Relaxed structures: Sn3SiO8

In Sn3SiO8, every Sn atom was replaced by Ti, Ge or Hf. Each began in the structure of Sn3SiO8, and the atoms and the lattice relaxed within its symmetry.

Hf3SiO8 (C2/m), relaxed in PBE (GPAW) (doubtful):
{"group": "C2/m", "cell": {"a": 9.324, "b": 6.257, "c": 4.77, "beta": 90.31}, "sites": [["Hf", "2a", 0, 0, 0], ["Hf", "4f", 0.25, 0.25, 0.5], ["O", "4i", 0.1396, 0, 0.6702], ["O", "4i", 0.1482, 0.5, 0.7242], ["O", "8j", 0.0935, 0.2814, 0.1804], ["Si", "2b", 0, 0.5, 0]]}

Ti3SiO8 (C2/m), held on the lattice of Sn3SiO8, relaxed in PBE (GPAW):
{"group": "C2/m", "cell": {"a": 9.238, "b": 6.21, "c": 4.719, "beta": 90.11}, "sites": [["O", "4i", 0.1495, 0, 0.3191], ["O", "4i", 0.1516, 0.5, 0.2919], ["O", "8j", 0.0928, 0.2698, 0.8177], ["Si", "2b", 0, 0.5, 0], ["Ti", "2a", 0, 0, 0], ["Ti", "4f", 0.25, 0.25, 0.5]]}
